Relaxed structures: Cu3SbS4

Biaxial strain was applied to Cu3SbS4 in the (110) plane. Positive strain is tensile. The atoms and the rest of the lattice relaxed, so that the only stress is the imposed one.

Cu3SbS4 (P-43m), relaxed in r2SCAN (VASP) (doubtful: the cells may differ in a second way, such as a distortion that only some of them made, so their differences needn't come from the stated change):
{"group": "P-43m", "cell": {"a": 5.56}, "sites": [["Cu", "3d", 0, 0, 0.5], ["S", "4e", 0.2489, 0.2489, 0.2489], ["Sb", "1a", 0, 0, 0]]}

Cu3SbS4 (P-43m), -1% biaxial strain in the (110) plane, relaxed in r2SCAN (VASP) (doubtful: the cells may differ in a second way, such as a distortion that only some of them made, so their differences needn't come from the stated change):
{"group": "Cmm2", "cell": {"a": 7.781, "b": 7.925, "c": 5.502}, "sites": [["Cu", "2a", 0, 0, 0.5218], ["Cu", "4c", 0.25, 0.25, 0.003], ["S", "4d", 0.2434, 0, 0.2484], ["S", "4e", 0, 0.2584, 0.7454], ["Sb", "2a", 0, 0, 0.9845]]}

Cu3SbS4 (P-43m), -1% biaxial strain in the (110) plane, relaxed in PBEsol (VASP) (doubtful: the cells may differ in a second way, such as a distortion that only some of them made, so their differences needn't come from the stated change):
{"group": "Cmm2", "cell": {"a": 7.502, "b": 7.623, "c": 5.304}, "sites": [["Cu", "2a", 0, 0, 0.5039], ["Cu", "4c", 0.25, 0.25, 0.0016], ["S", "4d", 0.2302, 0.5, 0.269], ["S", "4e", 0, 0.2696, 0.7288], ["Sb", "2a", 0, 0, 0.9973]]}

Cu3SbS4 (P-43m), -2% biaxial strain in the (110) plane, relaxed in r2SCAN (VASP) (doubtful: the cells may differ in a second way, such as a distortion that only some of them made, so their differences needn't come from the stated change):
{"group": "Cmm2", "cell": {"a": 7.703, "b": 7.957, "c": 5.447}, "sites": [["Cu", "2a", 0, 0, 0.5209], ["Cu", "4c", 0.25, 0.25, 0.0045], ["S", "4d", 0.2473, 0, 0.2502], ["S", "4e", 0, 0.2586, 0.7425], ["Sb", "2a", 0, 0, 0.9847]]}

Cu3SbS4 (P-43m), -2% biaxial strain in the (110) plane, relaxed in PBEsol (VASP) (doubtful: the cells may differ in a second way, such as a distortion that only some of them made, so their differences needn't come from the stated change):
{"group": "Cmm2", "cell": {"a": 7.426, "b": 7.66, "c": 5.251}, "sites": [["Cu", "2a", 0, 0, 0.5036], ["Cu", "4c", 0.25, 0.25, 0.0033], ["S", "4d", 0.2257, 0.5, 0.271], ["S", "4e", 0, 0.2698, 0.7255], ["Sb", "2a", 0, 0, 0.997]]}

Cu3SbS4 (P-43m), -3% biaxial strain in the (110) plane, relaxed in r2SCAN (VASP) (doubtful):
{"group": "Cmm2", "cell": {"a": 7.624, "b": 7.988, "c": 5.391}, "sites": [["Cu", "2a", 0, 0, 0.5195], ["Cu", "4c", 0.25, 0.25, 0.0055], ["S", "4d", 0.2484, 0.5, 0.2523], ["S", "4e", 0, 0.2586, 0.7396], ["Sb", "2a", 0, 0, 0.9856]]}

Cu3SbS4 (P-43m), -3% biaxial strain in the (110) plane, relaxed in PBEsol (VASP) (doubtful: the cells may differ in a second way, such as a distortion that only some of them made, so their differences needn't come from the stated change):
{"group": "Cmm2", "cell": {"a": 7.35, "b": 7.711, "c": 5.197}, "sites": [["Cu", "2a", 0, 0, 0.5033], ["Cu", "4c", 0.25, 0.25, 0.0048], ["S", "4d", 0.221, 0.5, 0.2727], ["S", "4e", 0, 0.2694, 0.7223], ["Sb", "2a", 0, 0, 0.9971]]}

Cu3SbS4 (P-43m), -3% biaxial strain in the (110) plane, other dimensions held, relaxed in r2SCAN (VASP) (doubtful: the cells may differ in a second way, such as a distortion that only some of them made, so their differences needn't come from the stated change):
{"group": "Cmm2", "cell": {"a": 7.624, "b": 7.86, "c": 5.391}, "sites": [["Cu", "2a", 0, 0, 0.5197], ["Cu", "4c", 0.25, 0.25, 0.004], ["S", "4d", 0.2477, 0.5, 0.255], ["S", "4e", 0, 0.2628, 0.7378], ["Sb", "2a", 0, 0, 0.9868]]}

Cu3SbS4 (P-43m), -3% biaxial strain in the (110) plane, other dimensions held, relaxed in PBEsol (VASP) (doubtful: the cells may differ in a second way, such as a distortion that only some of them made, so their differences needn't come from the stated change):
{"group": "Cmm2", "cell": {"a": 7.35, "b": 7.577, "c": 5.197}, "sites": [["Cu", "2a", 0, 0, 0.502], ["Cu", "4c", 0.25, 0.25, 0.0031], ["S", "4d", 0.2196, 0.5, 0.2764], ["S", "4e", 0, 0.2741, 0.7204], ["Sb", "2a", 0, 0, 0.9983]]}
